Relaxed structures: InCr3O4Cl4

Sheets with different numbers of (001) layers were taken from layered InCr3O4Cl4, stacked as in the bulk. Indices refer to the conventional cell of the ordered crystal (Pmm2). Each sheet stands free in vacuum, and its atoms and in-plane lattice relaxed.

A sheet of InCr3O4Cl4 (Pmm2), 1 layer, spin-polarized, relaxed in rVV10:
12
Lattice="6.6764 0 0 0 3.9069 0 0 0 18.2946" pbc="T T F"
Cl 0 1.953 6.486
Cl 3.338 1.953 6.511
Cr 1.633 1.953 8.17
Cr 5.043 1.953 8.17
O 1.547 0 8.633
O 5.13 0 8.633
O 3.338 1.953 9.361
O 0 1.953 9.463
Cr 0 0 9.891
In 3.338 0 10.164
Cl 1.518 0 11.806
Cl 5.158 0 11.806

A sheet of InCr3O4Cl4 (Pmm2), 2 layers, spin-polarized, relaxed in rVV10:
24
Lattice="6.6833 0 0 0 3.9071 0 0 0 26.1096" pbc="T T F"
Cl 0 1.954 6.474
Cl 3.342 1.954 6.499
Cr 1.635 1.954 8.157
Cr 5.048 1.954 8.157
O 1.548 0 8.619
O 5.135 0 8.619
O 3.342 1.954 9.347
O 0 1.954 9.45
Cr 0 0 9.876
In 3.342 0 10.15
Cl 1.52 0 11.787
Cl 5.163 0 11.787
Cl 0 1.954 14.327
Cl 3.342 1.954 14.339
Cr 1.635 1.954 15.999
Cr 5.048 1.954 15.999
O 1.548 0 16.46
O 5.135 0 16.46
O 3.342 1.954 17.189
O 0 1.954 17.292
Cr 0 0 17.719
In 3.342 0 17.992
Cl 1.519 0 19.632
Cl 5.164 0 19.632
